ScNi6C2Te2 (Pm)

This crystal was derived from ScRh6C2Te2 (Pm; itself made from ScRh6P4 by substitution) by replacing Rh by Ni.

PBEsol: plane-wave DFT, gave the structure

Computing times, on virtual CPUs of a shared Intel Xeon (Granite Rapids) server
Method | k-points | One run
PBEsol | 5×9×5 | 2.3 min on 2 CPUs
r2SCAN | 5×9×5 | 6.2 min on 1 CPU
One run is the wall time to compute the 11-atom cell from scratch, at fixed geometry with those k-points, plus any analysis of its bands, orbitals and charges, which differs between methods.

An atom moved by 1.2 Å as the cell relaxed, so its bonds may not be those that it was built with. The cell's proportions changed by 35% as it relaxed. A machine-learned potential finds that this structure, once disturbed, distorts and gains at least 16 meV per atom. The density of states is a broadened average over interpolated bands, and can be 20% or more from the value at the Fermi level itself. The properties listed below are for a state with no moment on Ni. The formation energy's elemental references include diamond-cubic C.

The crystal is monoclinic (Pm). Its primitive cell in POSCAR format:
ScNi6C2Te2
1.0
6.4062 0 -0.684
0 3.5994 0
-3.8237 0 7.2271
C Sc Ni Te
2 1 6 2
Direct
0.8341 0 0.4555
0.0119 0.5 0.2664
0.9611 0 0.0252
0.5196 0 0.2079
0.0594 0 0.376
0.6469 0 0.5568
0.8305 0.5 0.4049
0.3281 0.5 0.3179
0.6815 0.5 0.0597
0.5488 0.5 0.7101
0.2448 0.5 0.9528

Property | PBEsol
Formation energy (eV/atom) | −0.063
Volume per atom (Å³) | 14.29
Density of states within 0.4 eV of E_F (states/eV per atom) | 0.56

It has no band gap in PBEsol. The machine-learned potential MACE-MPA-0 has no result, as it relaxes the parent to another structure.